Hexagonal Y4ZnC2Bi from first principles

The starting structure is a calculated one from the Open Quantum Materials Database.

Method
We optimised the atoms and lattice with plane-wave r2SCAN in our DFT code, keeping the symmetry. We then ran the hybrid HSE06 (our DFT code) on the result. For comparison we relaxed it with PBEsol (our DFT code) and the machine-learned potential MACE-MPA-0.

Computing times, on virtual CPUs of a shared AMD EPYC server
Method | k-points | One run
r2SCAN (our DFT code) | 11×11×3 | 60 s on 1 CPU
r2SCAN (VASP) | 11×11×3 | not given
PBEsol (our DFT code) | 11×11×3 | 38 s on 1 CPU
r2SCAN+SOC (our DFT code) | 11×11×3 | 2.6 min on 1 CPU
HSE06 (our DFT code) | 10×10×3 | 65 s on 6 CPUs
MACE-MPA-0 | n/a | under 1 s on 1 CPU
One run is the wall time to compute the 8-atom cell from scratch, at fixed geometry with those k-points, plus any analysis of its bands, orbitals and charges, which differs between methods.

The formation energy's elemental references include diamond-cubic C. HSE06 tends to make a metal's bands too wide and its moments too large, so a GGA is often nearer to measurement. The density of states is a broadened average over interpolated bands, and can be 20% or more from the value at the Fermi level itself.

Structure
The crystal is hexagonal (P-6m2). Its primitive cell in POSCAR format:
Y4ZnC2Bi
1.0
3.6764 0 0
-1.8382 3.1839 0
0 0 14.9802
C Zn Y Bi
2 1 4 1
Direct
0.6667 0.3333 0.2423
0.6667 0.3333 0.7577
0 0 0
0 0 0.327
0 0 0.673
0.3333 0.6667 0.1501
0.3333 0.6667 0.8499
0.3333 0.6667 0.5

Properties
Formation energy (eV/atom): r2SCAN gives −0.551, PBEsol gives −0.443, MACE-MPA-0 gives −0.464
Volume per atom (Å³): r2SCAN gives 21.92, PBEsol gives 21.14, MACE-MPA-0 gives 22.28
Bulk modulus (GPa): PBEsol gives 76, MACE-MPA-0 gives 70
Density of states at E_F (states/eV per atom): r2SCAN gives 0.72, HSE06 gives 0.64, PBEsol gives 0.75
Shear modulus (GPa): PBEsol gives 30, MACE-MPA-0 gives 33
Debye temperature from elasticity (K): PBEsol gives 261, MACE-MPA-0 gives 276
Highest phonon at Γ (cm⁻¹): PBEsol gives 429, MACE-MPA-0 gives 329

It has no band gap in r2SCAN. It has none in HSE06 either.

Stability
At 0 K, PBEsol finds no imaginary vibration at the zone centre, though MACE-MPA-0 finds a vibration that is very soft or unstable.